Relaxed structures: In3GaSe3S

One point defect at a time was put into In3GaSe3S: S-on-Se antisite (site 1 of 3); Se vacancy (site 2 of 3); Ga interstitial. The perfect cell has 32 atoms. Its lattice was held, and the atoms relaxed.

In3GaSe3S (P3m1), relaxed in PBE+D3(BJ) (VASP):
{"group": "P3m1", "cell": {"a": 3.924, "c": 16.453}, "sites": [["Ga", "1a", 0, 0, 0.832], ["In", "1a", 0, 0, 0.6728], ["In", "1c", "2/3", "1/3", 0.1691], ["In", "1c", "2/3", "1/3", 0.3386], ["S", "1a", 0, 0, 0.4089], ["Se", "1a", 0, 0, 0.0873], ["Se", "1c", "2/3", "1/3", 0.5913], ["Se", "1c", "2/3", "1/3", 0.9]]}

A neutral S-on-Se antisite (site 1 of 3) in In3GaSe3S (P3m1), 32-atom cell, relaxed in PBE+D3(BJ) (VASP):
{"group": "P3m1", "cell": {"a": 7.848, "c": 16.453}, "sites": [["Ga", "1c", "2/3", "1/3", 0.8316], ["Ga", "3d", 0.1663, 0.3326, 0.8308], ["In", "1a", 0, 0, 0.1697], ["In", "1a", 0, 0, 0.3393], ["In", "1c", "2/3", "1/3", 0.6725], ["In", "3d", 0.0002, 0.5001, 0.1695], ["In", "3d", 0.0005, 0.5002, 0.339], ["In", "3d", 0.1651, 0.3302, 0.6713], ["S", "1a", 0, 0, 0.6001], ["S", "1c", "2/3", "1/3", 0.4089], ["S", "3d", 0.1666, 0.3332, 0.4096], ["Se", "1a", 0, 0, 0.8993], ["Se", "1c", "2/3", "1/3", 0.0877], ["Se", "3d", 0.0005, 0.5003, 0.8989], ["Se", "3d", 0.1665, 0.3331, 0.0876], ["Se", "3d", 0.5003, 0.0005, 0.5904]]}

A neutral Se vacancy (site 2 of 3) in In3GaSe3S (P3m1), 32-atom cell, relaxed in PBE+D3(BJ) (VASP):
{"group": "P3m1", "cell": {"a": 7.848, "c": 16.453}, "sites": [["Ga", "1a", 0, 0, 0.8328], ["Ga", "3d", 0.0002, 0.5001, 0.8346], ["In", "1a", 0, 0, 0.6736], ["In", "1b", "1/3", "2/3", 0.1664], ["In", "1b", "1/3", "2/3", 0.3354], ["In", "3d", 0.2944, 0.1472, 0.164], ["In", "3d", 0.3273, 0.1636, 0.3365], ["In", "3d", 0.5001, 0.0003, 0.6749], ["S", "1a", 0, 0, 0.4123], ["S", "3d", 0.5001, 0.0003, 0.4053], ["Se", "1b", "1/3", "2/3", 0.5932], ["Se", "1b", "1/3", "2/3", 0.9023], ["Se", "3d", 0.3312, 0.1656, 0.9025], ["Se", "3d", 0.3343, 0.1672, 0.5929], ["Se", "3d", 0.5023, 0.0046, 0.0883]]}

A neutral Ga interstitial in In3GaSe3S (P3m1), 32-atom cell, relaxed in PBE+D3(BJ) (VASP):
{"group": "P3m1", "cell": {"a": 7.848, "c": 16.453}, "sites": [["Ga", "1a", 0, 0, 0.9955], ["Ga", "1b", "1/3", "2/3", 0.8235], ["Ga", "3d", 0.3402, 0.1701, 0.8267], ["In", "1b", "1/3", "2/3", 0.6646], ["In", "1c", "2/3", "1/3", 0.1821], ["In", "1c", "2/3", "1/3", 0.3509], ["In", "3d", 0.1672, 0.3344, 0.343], ["In", "3d", 0.17, 0.3401, 0.1739], ["In", "3d", 0.3359, 0.1679, 0.668], ["S", "1b", "1/3", "2/3", 0.4131], ["S", "3d", 0.3281, 0.1641, 0.4144], ["Se", "1b", "1/3", "2/3", 0.0867], ["Se", "1c", "2/3", "1/3", 0.5849], ["Se", "1c", "2/3", "1/3", 0.8987], ["Se", "3d", 0.165, 0.33, 0.5863], ["Se", "3d", 0.1675, 0.335, 0.8927], ["Se", "3d", 0.338, 0.169, 0.0928]]}
